Crystal record: MoNi2Si3 (R3m)

The starting structure is that of NiSi2 (Fm-3m), with 1/4 of the Si replaced by Mo in one ordered arrangement.

Method
VASP relaxed the cell in r2SCAN, with PBE PAW potentials (Si, Ni, Mo_sv), a 450 eV cutoff, Gaussian smearing of 0.1 eV. A copy was also relaxed with PBEsol (VASP) and the machine-learned potential MACE-MPA-0.

Computing times, on virtual CPUs of a shared Intel Xeon server
Method | k-points | One run
r2SCAN (VASP) | 12×12×12 | not given
r2SCAN (GPAW) | 12×12×12 | 13 min on 8 CPUs
PBEsol (VASP) | 12×12×12 | not given
MACE-MPA-0 | n/a | under 1 s on 1 CPU
One run is the wall time to compute the 6-atom cell from scratch, at fixed geometry with those k-points, plus any analysis of its bands, orbitals and charges, which differs between methods.

The properties listed below are for a state with no moment on Ni. The density of states is a broadened average over interpolated bands, and can be 20% or more from the value at the Fermi level itself.

Structure
data_MoNi2Si3
_symmetry_space_group_name_H-M 'R3m'
_symmetry_Int_Tables_number 160
_cell_length_a 3.742
_cell_length_b 3.742
_cell_length_c 20.201
_cell_angle_alpha 90
_cell_angle_beta 90
_cell_angle_gamma 120
loop_
_atom_site_label
_atom_site_fract_x
_atom_site_fract_y
_atom_site_fract_z
Si1 0 0 0.6236
Si2 0 0 0.8788
Si3 0 0 0.1214
Ni1 0 0 0.9908
Ni2 0 0 0.5067
Mo1 0 0 0.3787

Properties
Method | Formation energy (eV/atom) | Volume per atom (Å³) | Bulk modulus (GPa) | Density of states at E_F (states/eV per atom)
r2SCAN | −0.227 | 13.61 | n/a | 0.44
PBEsol | −0.307 | 13.53 | n/a | 0.46
MACE-MPA-0 | −0.193 | 13.89 | 173 | n/a

It has no band gap in r2SCAN, and the states at the Fermi level are mainly Mo d and Ni d.

Stability
At 0 K, MACE-MPA-0 finds it unstable, with imaginary vibration in a supercell of 24 atoms (down to 92i cm⁻¹).